Tetragonal ScInN2 from first principles

The starting structure is that of ScN (Fm-3m), with 1/2 of the Sc replaced by In in one ordered arrangement.

Structure relaxed by PBE in the program VASP. Also run on that structure: the hybrid HSE03 (VASP) and r2SCAN (VASP). Relaxed separately: the machine-learned potential PET-OMAD-S.

Computing times, on virtual CPUs of a shared server
Method | k-points | One run
PBE (VASP) | 8×8×3 | 93 s on 1 CPU
r2SCAN (VASP) | 8×8×3 | 5.4 min on 1 CPU
HSE03 (VASP) | 4×4×2 | 4.1 min on 8 CPUs
PET-OMAD-S | n/a | under 1 s on 1 CPU
One run is the wall time to compute the 8-atom cell from scratch, at fixed geometry with those k-points, plus any analysis of its bands, orbitals and charges, which differs between methods.

In PBE, the valence edge lies off the points of symmetry and was only roughly located, which at times puts the hole mass 10% or more off.

The crystal is tetragonal (P4/nmm). Its primitive cell in extended XYZ format, in Å:
8
Lattice="3.2639 0 0 0 3.2639 0 0 0 9.2436" pbc="T T T"
N 1.632 0 1.189
N 0 1.632 3.547
N 1.632 0 5.697
N 0 1.632 8.055
Sc 1.632 0 3.5
Sc 0 1.632 5.743
In 1.632 0 8.061
In 0 1.632 1.183

Sc has 6 N at 2.20 to 2.31 Å; In has 6 N at 2.31 to 2.37 Å.

At 0 K, PBE finds no imaginary vibration at the zone centre.

Property | Method and value
Band gap (eV) | PBE gives 0.54, HSE03 gives 1.36, r2SCAN gives 0.92
Formation energy (eV/atom) | PBE gives −0.772, PET-OMAD-S gives −0.938
Volume per atom (Å³) | PBE gives 12.31, PET-OMAD-S gives 11.87
Bulk modulus (GPa) | PBE gives 177, PET-OMAD-S gives 183
Harmonic-mean electron mass (m_e) | PBE gives 0.322, r2SCAN gives 0.359
Harmonic-mean hole mass (m_e) | PBE gives 0.51, r2SCAN gives 0.52
Shear modulus (GPa) | PBE gives 112, PET-OMAD-S gives 112
Debye temperature from elasticity (K) | PBE gives 602, PET-OMAD-S gives 599
Highest TO phonon at Γ (cm⁻¹) | PBE gives 571, PET-OMAD-S gives 581

In PBE the gap is indirect; the valence edge is mainly N p; the conduction edge is mainly Sc d.